Relaxed structures: Y2Ni2Ga

Films of Y2Ni2Ga with (010) faces were cut to different thicknesses. Each has the bulk's composition, and bare surfaces. The in-plane lattice was held at the bulk's, and all atoms relaxed.

The (010) surface of Y2Ni2Ga (Immm), 5.3 Å film, relaxed in r2SCAN:
10
Lattice="8.2677 0 0 0 4.1712 0 0 0 18.0985" pbc="T T F"
Ni 0 0 6.679
Y 1.821 2.086 7.55
Y 6.447 2.086 7.55
Ga 4.134 0 8.015
Ni 0 0 8.878
Ni 4.134 2.086 9.22
Ga 0 2.086 10.084
Y 2.313 0 10.549
Y 5.955 0 10.549
Ni 4.134 2.086 11.419

The (010) surface of Y2Ni2Ga (Immm), 5.3 Å film, relaxed in PBEsol:
10
Lattice="8.1894 0 0 0 4.1313 0 0 0 18.0985" pbc="T T F"
Ni 0 0 6.684
Y 1.785 2.066 7.57
Y 6.404 2.066 7.57
Ga 4.095 0 7.987
Ni 0 0 8.895
Ni 4.095 2.066 9.204
Ga 0 2.066 10.112
Y 2.31 0 10.529
Y 5.88 0 10.529
Ni 4.095 2.066 11.414

The (010) surface of Y2Ni2Ga (Immm), 5.3 Å film, relaxed in r2SCAN+rVV10:
10
Lattice="8.2295 0 0 0 4.1589 0 0 0 18.0985" pbc="T T F"
Ni 0 0 6.676
Y 1.817 2.079 7.547
Y 6.413 2.079 7.547
Ga 4.115 0 8.018
Ni 0 0 8.873
Ni 4.115 2.079 9.226
Ga 0 2.079 10.08
Y 2.298 0 10.552
Y 5.932 0 10.552
Ni 4.115 2.079 11.422

The (010) surface of Y2Ni2Ga (Immm), 7.9 Å film, relaxed in r2SCAN:
15
Lattice="8.2677 0 0 0 4.1712 0 0 0 20.738" pbc="T T F"
Ni 0 0 6.824
Y 1.796 2.086 7.546
Y 6.472 2.086 7.546
Ga 4.134 0 7.85
Ni 0 0 9.036
Ni 4.134 2.086 9.143
Y 2.434 0 10.369
Y 5.833 0 10.369
Ga 0 2.086 10.369
Ni 4.134 2.086 11.595
Ni 0 0 11.702
Ga 4.134 0 12.888
Y 1.796 2.086 13.192
Y 6.472 2.086 13.192
Ni 0 0 13.914

The (010) surface of Y2Ni2Ga (Immm), 7.9 Å film, relaxed in PBEsol:
15
Lattice="8.1894 0 0 0 4.1313 0 0 0 20.738" pbc="T T F"
Ni 0 0 6.828
Y 1.757 2.066 7.586
Y 6.433 2.066 7.586
Ga 4.095 0 7.848
Ni 0 0 9.046
Ni 4.095 2.066 9.144
Y 2.42 0 10.369
Y 5.769 0 10.369
Ga 0 2.066 10.369
Ni 4.095 2.066 11.594
Ni 0 0 11.692
Ga 4.095 0 12.89
Y 1.757 2.066 13.152
Y 6.433 2.066 13.152
Ni 0 0 13.91

The (010) surface of Y2Ni2Ga (Immm), 7.9 Å film, relaxed in r2SCAN+rVV10:
15
Lattice="8.2295 0 0 0 4.1589 0 0 0 20.738" pbc="T T F"
Ni 0 0 6.83
Y 1.791 2.079 7.549
Y 6.439 2.079 7.549
Ga 4.115 0 7.85
Ni 0 0 9.038
Ni 4.115 2.079 9.149
Y 2.422 0 10.369
Y 5.807 0 10.369
Ga 0 2.079 10.369
Ni 4.115 2.079 11.589
Ni 0 0 11.7
Ga 4.115 0 12.888
Y 1.791 2.079 13.189
Y 6.439 2.079 13.189
Ni 0 0 13.908

The (010) surface of Y2Ni2Ga (Immm), 10.6 Å film, relaxed in r2SCAN:
20
Lattice="8.2677 0 0 0 4.1712 0 0 0 23.3774" pbc="T T F"
Ni 0 0 6.776
Y 1.793 2.086 7.547
Y 6.474 2.086 7.547
Ga 4.134 0 7.862
Ni 0 0 8.992
Ni 4.134 2.086 9.176
Ga 0 2.086 10.299
Y 2.463 0 10.358
Y 5.805 0 10.358
Ni 0 0 11.705
Ni 4.134 2.086 11.672
Y 1.671 2.086 13.019
Y 6.597 2.086 13.019
Ga 4.134 0 13.078
Ni 0 0 14.201
Ni 4.134 2.086 14.386
Ga 0 2.086 15.515
Y 2.341 0 15.831
Y 5.927 0 15.831
Ni 4.134 2.086 16.601

The (010) surface of Y2Ni2Ga (Immm), 10.6 Å film, relaxed in PBEsol:
20
Lattice="8.1894 0 0 0 4.1313 0 0 0 23.3774" pbc="T T F"
Ni 0 0 6.797
Y 1.756 2.066 7.592
Y 6.433 2.066 7.592
Ga 4.095 0 7.87
Ni 0 0 9.021
Ni 4.095 2.066 9.186
Ga 0 2.066 10.318
Y 2.443 0 10.371
Y 5.746 0 10.371
Ni 0 0 11.714
Ni 4.095 2.066 11.663
Y 1.651 2.066 13.006
Y 6.538 2.066 13.006
Ga 4.095 0 13.06
Ni 0 0 14.191
Ni 4.095 2.066 14.357
Ga 0 2.066 15.507
Y 2.338 0 15.785
Y 5.851 0 15.785
Ni 4.095 2.066 16.58

The (010) surface of Y2Ni2Ga (Immm), 10.6 Å film, relaxed in r2SCAN+rVV10:
20
Lattice="8.2295 0 0 0 4.1589 0 0 0 23.3774" pbc="T T F"
Ni 0 0 6.785
Y 1.789 2.079 7.553
Y 6.44 2.079 7.553
Ga 4.115 0 7.867
Ni 0 0 8.998
Ni 4.115 2.079 9.19
Ga 0 2.079 10.301
Y 2.451 0 10.363
Y 5.779 0 10.363
Ni 0 0 11.704
Ni 4.115 2.079 11.674
Y 1.664 2.079 13.015
Y 6.566 2.079 13.015
Ga 4.115 0 13.076
Ni 0 0 14.187
Ni 4.115 2.079 14.38
Ga 0 2.079 15.51
Y 2.326 0 15.825
Y 5.904 0 15.825
Ni 4.115 2.079 16.592

The (010) surface of Y2Ni2Ga (Immm), 13.2 Å film, relaxed in r2SCAN:
25
Lattice="8.2677 0 0 0 4.1712 0 0 0 26.0169" pbc="T T F"
Ni 0 0 6.798
Y 1.79 2.086 7.548
Y 6.478 2.086 7.548
Ga 4.134 0 7.848
Ni 0 0 9.014
Ni 4.134 2.086 9.147
Y 2.459 0 10.343
Y 5.809 0 10.343
Ga 0 2.086 10.311
Ni 4.134 2.086 11.634
Ni 0 0 11.762
Ga 4.134 0 13.008
Y 1.656 2.086 13.008
Y 6.612 2.086 13.008
Ni 0 0 14.254
Ni 4.134 2.086 14.383
Y 2.459 0 15.674
Y 5.809 0 15.674
Ga 0 2.086 15.706
Ni 4.134 2.086 16.87
Ni 0 0 17.003
Ga 4.134 0 18.169
Y 1.79 2.086 18.469
Y 6.478 2.086 18.469
Ni 0 0 19.218

The (010) surface of Y2Ni2Ga (Immm), 13.2 Å film, relaxed in PBEsol:
25
Lattice="8.1894 0 0 0 4.1313 0 0 0 26.0169" pbc="T T F"
Ni 0 0 6.831
Y 1.754 2.066 7.605
Y 6.435 2.066 7.605
Ga 4.095 0 7.868
Ni 0 0 9.054
Ni 4.095 2.066 9.169
Ga 0 2.066 10.342
Y 2.439 0 10.368
Y 5.75 0 10.368
Ni 4.095 2.066 11.637
Ni 0 0 11.775
Ga 4.095 0 13.008
Y 1.645 2.066 13.008
Y 6.545 2.066 13.008
Ni 0 0 14.242
Ni 4.095 2.066 14.38
Y 2.439 0 15.649
Y 5.75 0 15.649
Ga 0 2.066 15.675
Ni 4.095 2.066 16.848
Ni 0 0 16.963
Ga 4.095 0 18.149
Y 1.754 2.066 18.411
Y 6.435 2.066 18.411
Ni 0 0 19.186

The (010) surface of Y2Ni2Ga (Immm), 13.2 Å film, relaxed in r2SCAN+rVV10:
25
Lattice="8.2295 0 0 0 4.1589 0 0 0 26.0169" pbc="T T F"
Ni 0 0 6.814
Y 1.786 2.079 7.56
Y 6.444 2.079 7.56
Ga 4.115 0 7.86
Ni 0 0 9.026
Ni 4.115 2.079 9.165
Ga 0 2.079 10.319
Y 2.447 0 10.353
Y 5.783 0 10.353
Ni 4.115 2.079 11.638
Ni 0 0 11.767
Ga 4.115 0 13.008
Y 1.65 2.079 13.008
Y 6.58 2.079 13.008
Ni 0 0 14.25
Ni 4.115 2.079 14.379
Y 2.447 0 15.664
Y 5.783 0 15.664
Ga 0 2.079 15.698
Ni 4.115 2.079 16.852
Ni 0 0 16.991
Ga 4.115 0 18.157
Y 1.786 2.079 18.457
Y 6.444 2.079 18.457
Ni 0 0 19.203
